Relaxed structures: Te3SeO12

Hydrostatic pressure was applied to Te3SeO12. The atoms and the lattice relaxed at each pressure.

Te3SeO12 (P4/m), unstable to distortion according to a learned potential, relaxed in PBEsol:
{"group": "P4/m", "cell": {"a": 5.151, "c": 7.496}, "sites": [["O", "2g", 0, 0, 0.2581], ["O", "2h", 0.5, 0.5, 0.25], ["O", "4j", 0.173, 0.6732, 0], ["O", "4k", 0.1695, 0.3114, 0.5], ["Se", "1b", 0, 0, 0.5], ["Te", "1a", 0, 0, 0], ["Te", "1c", 0.5, 0.5, 0], ["Te", "1d", 0.5, 0.5, 0.5]]}

Te3SeO12 (P4/m), at 2.5 GPa, relaxed in PBEsol:
{"group": "P4/m", "cell": {"a": 5.119, "c": 7.462}, "sites": [["O", "2g", 0, 0, 0.2582], ["O", "2h", 0.5, 0.5, 0.2501], ["O", "4j", 0.1713, 0.6715, 0], ["O", "4k", 0.168, 0.3127, 0.5], ["Se", "1b", 0, 0, 0.5], ["Te", "1a", 0, 0, 0], ["Te", "1c", 0.5, 0.5, 0], ["Te", "1d", 0.5, 0.5, 0.5]]}

Te3SeO12 (P4/m), at 5 GPa, relaxed in PBEsol:
{"group": "P4/m", "cell": {"a": 5.09, "c": 7.431}, "sites": [["O", "2g", 0, 0, 0.2582], ["O", "2h", 0.5, 0.5, 0.2501], ["O", "4j", 0.1699, 0.6702, 0], ["O", "4k", 0.1666, 0.3139, 0.5], ["Se", "1b", 0, 0, 0.5], ["Te", "1a", 0, 0, 0], ["Te", "1c", 0.5, 0.5, 0], ["Te", "1d", 0.5, 0.5, 0.5]]}

Te3SeO12 (P4/m), at 10 GPa, relaxed in PBEsol:
{"group": "P4/m", "cell": {"a": 5.038, "c": 7.372}, "sites": [["O", "2g", 0, 0, 0.2584], ["O", "2h", 0.5, 0.5, 0.2501], ["O", "4j", 0.1676, 0.6678, 0], ["O", "4k", 0.1645, 0.3157, 0.5], ["Se", "1b", 0, 0, 0.5], ["Te", "1a", 0, 0, 0], ["Te", "1c", 0.5, 0.5, 0], ["Te", "1d", 0.5, 0.5, 0.5]]}
